Relaxed structures: MgZnO2

One point defect at a time was put into MgZnO2: O vacancy (site 1 of 2); O vacancy (site 2 of 2); Mg vacancy. The perfect cell has 32 atoms. Its lattice was held, and the atoms relaxed.

A neutral O vacancy (site 1 of 2) in MgZnO2 (Pmc21), 32-atom cell, relaxed in r2SCAN:
31
Lattice="0 5.1529 -5.6136 0 5.1529 5.6136 6.5297 5.1529 0" pbc="T T T"
O 1.632 5.725 -4.684
O 3.254 8.335 -3.748
Zn 6.469 10.344 -3.747
O 0.008 5.763 -1.86
O 3.257 5.763 -1.86
Zn 6.517 7.706 -1.86
Zn 3.269 7.759 -1.872
O 3.265 10.878 -1.885
Zn 6.525 12.912 -1.872
Mg 1.632 5.123 -1.004
Mg 4.89 5.159 -0.956
Mg 1.632 10.303 -0.964
Mg 4.904 10.312 -0.956
O 1.632 3.162 -0.919
O 1.632 8.311 -0.888
O 4.899 8.331 -0.909
O 4.81 5.755 0.938
O 4.984 10.908 0.937
Mg 1.632 2.556 0.963
Mg 4.895 7.743 0.973
Mg 1.632 7.841 1.005
Mg 4.899 12.896 0.973
Zn 0.246 5.206 1.787
Zn 3.019 5.206 1.787
O 0.011 3.182 1.865
O 3.276 8.353 1.89
Zn 3.326 10.344 1.867
O 6.519 13.506 1.89
O 0 5.725 3.728
Zn 3.278 7.706 3.753
O 4.896 8.331 4.705

A neutral O vacancy (site 1 of 2) in MgZnO2 (Pmc21), 32-atom cell, relaxed in PBEsol:
31
Lattice="0 5.1582 -5.6094 0 5.1582 5.6094 6.5402 5.1582 0" pbc="T T T"
O 1.635 5.729 -4.681
O 3.258 8.354 -3.739
Zn 6.484 10.351 -3.749
O 0.008 5.774 -1.867
O 3.263 5.774 -1.866
Zn 6.531 7.716 -1.855
Zn 3.275 7.765 -1.867
O 3.268 10.896 -1.892
Zn 6.535 12.923 -1.867
Mg 1.635 5.135 -1.003
Mg 4.898 5.165 -0.963
Mg 1.635 10.31 -0.97
Mg 4.912 10.323 -0.963
O 1.635 3.167 -0.917
O 1.635 8.312 -0.889
O 4.907 8.336 -0.911
O 4.821 5.756 0.938
O 4.989 10.915 0.938
Mg 1.635 2.559 0.97
Mg 4.904 7.75 0.979
Mg 1.635 7.834 1.01
Mg 4.906 12.908 0.979
Zn 0.234 5.209 1.787
Zn 3.036 5.209 1.787
O 0.012 3.196 1.871
O 3.281 8.364 1.894
Zn 3.326 10.351 1.861
O 6.53 13.523 1.894
O 0.002 5.738 3.717
Zn 3.279 7.716 3.754
O 4.903 8.336 4.698

A neutral O vacancy (site 2 of 2) in MgZnO2 (Pmc21), 32-atom cell, relaxed in r2SCAN:
31
Lattice="0 5.1529 -5.6136 0 5.1529 5.6136 6.5297 5.1529 0" pbc="T T T"
O 1.617 5.791 -4.7
O 3.264 8.335 -3.764
Zn 0 5.147 -3.732
Zn 0 2.299 -1.946
O 0 5.785 -1.872
O 3.217 5.751 -1.865
Zn 3.263 7.746 -1.881
Zn 0 7.76 -1.871
O 3.312 10.903 -1.865
O 1.585 3.121 -0.963
Mg 1.588 5.114 -0.955
Mg 4.844 5.197 -0.953
O 4.945 8.274 -0.963
Mg 1.686 10.35 -0.953
Mg 4.941 10.267 -0.955
O 1.636 8.384 -0.924
O 1.611 5.742 0.927
O 4.912 5.791 0.914
Mg 1.631 7.728 0.946
O 4.919 10.895 0.927
Mg 4.898 12.881 0.946
Mg 1.605 2.627 0.957
Mg 4.925 7.78 0.957
O 3.266 8.335 1.85
O 0 3.272 1.894
Zn 3.267 5.175 1.858
O 0 8.33 1.86
Zn 3.262 10.328 1.858
Zn 0 5.29 2.103
Zn 3.267 7.746 3.732
O 4.894 8.384 4.69

A neutral O vacancy (site 2 of 2) in MgZnO2 (Pmc21), 32-atom cell, relaxed in PBEsol:
31
Lattice="0 5.1582 -5.6094 0 5.1582 5.6094 6.5402 5.1582 0" pbc="T T T"
O 1.62 5.792 -4.694
O 3.269 8.349 -3.754
Zn 0 5.152 -3.733
Zn 0 2.307 -1.943
O 0 5.796 -1.877
O 3.226 5.762 -1.87
Zn 0 7.77 -1.865
Zn 3.268 7.753 -1.877
O 3.315 10.92 -1.87
O 1.586 3.119 -0.963
Mg 1.594 5.119 -0.962
Mg 4.86 5.204 -0.962
O 4.954 8.277 -0.963
Mg 4.947 10.277 -0.962
Mg 1.68 10.362 -0.962
O 1.639 8.388 -0.925
O 1.613 5.744 0.929
O 4.92 5.792 0.915
O 4.928 10.902 0.929
Mg 1.607 2.628 0.964
Mg 1.635 7.736 0.952
Mg 4.933 7.786 0.964
Mg 4.905 12.894 0.952
O 0 3.284 1.9
Zn 3.272 5.179 1.853
O 0 8.341 1.866
O 3.271 8.349 1.855
Zn 3.268 10.337 1.853
Zn 0 5.296 2.093
Zn 3.272 7.753 3.733
O 4.901 8.388 4.684

A neutral Mg vacancy in MgZnO2 (Pmc21), 32-atom cell, spin-polarized, relaxed in r2SCAN:
31
Lattice="0 5.1529 -5.6136 0 5.1529 5.6136 6.5297 5.1529 0" pbc="T T T"
O 1.632 5.922 -4.671
Zn 0.052 5.216 -3.769
O 3.349 8.291 -3.707
O 6.418 8.451 -3.674
Zn 0.009 2.58 -1.903
O 0.008 5.76 -1.862
O 3.257 5.76 -1.862
O 3.284 10.913 -1.853
Zn 0.002 7.733 -1.849
Zn 3.263 7.733 -1.849
O 1.632 8.426 -1.106
O 1.632 3.142 -0.986
Mg 1.632 5.141 -0.969
Mg 4.881 5.146 -0.963
Mg 4.914 10.299 -0.963
O 4.911 8.322 -0.931
Mg 1.632 10.395 -0.916
O 4.897 5.744 0.917
Mg 4.865 7.708 0.929
O 4.898 10.897 0.917
Mg 4.93 12.86 0.929
Mg 1.632 2.823 0.97
O 1.632 5.222 0.954
Zn 3.212 10.369 1.844
Zn 3.294 5.148 1.898
O 6.445 8.291 1.907
O 3.377 8.451 1.94
Zn 6.5 10.301 1.898
Zn 3.256 7.733 3.71
O 6.51 10.913 3.761
O 4.884 8.322 4.683

A neutral Mg vacancy in MgZnO2 (Pmc21), 32-atom cell, spin-polarized, relaxed in PBEsol:
31
Lattice="0 5.1582 -5.6094 0 5.1582 5.6094 6.5402 5.1582 0" pbc="T T T"
O 1.635 5.904 -4.664
Zn 0.05 5.193 -3.767
O 3.344 8.318 -3.712
O 6.43 8.451 -3.657
Zn 0.013 2.587 -1.898
O 0.004 5.777 -1.872
O 3.266 5.777 -1.872
Zn 0.006 7.747 -1.852
Zn 3.265 7.747 -1.852
O 3.284 10.931 -1.854
O 1.635 8.418 -1.118
O 1.635 3.16 -0.97
Mg 1.635 5.167 -0.976
Mg 4.89 5.153 -0.97
Mg 4.92 10.311 -0.97
O 4.914 8.326 -0.932
Mg 1.635 10.376 -0.919
O 4.905 5.746 0.92
Mg 4.863 7.719 0.939
O 4.906 10.904 0.92
Mg 4.947 12.877 0.939
Mg 1.635 2.777 0.975
O 1.635 5.292 0.96
Zn 3.22 10.351 1.842
Zn 3.3 5.156 1.896
O 6.466 8.318 1.897
Zn 6.51 10.314 1.896
O 3.38 8.451 1.952
Zn 3.257 7.745 3.711
O 6.527 10.931 3.755
O 4.896 8.326 4.677
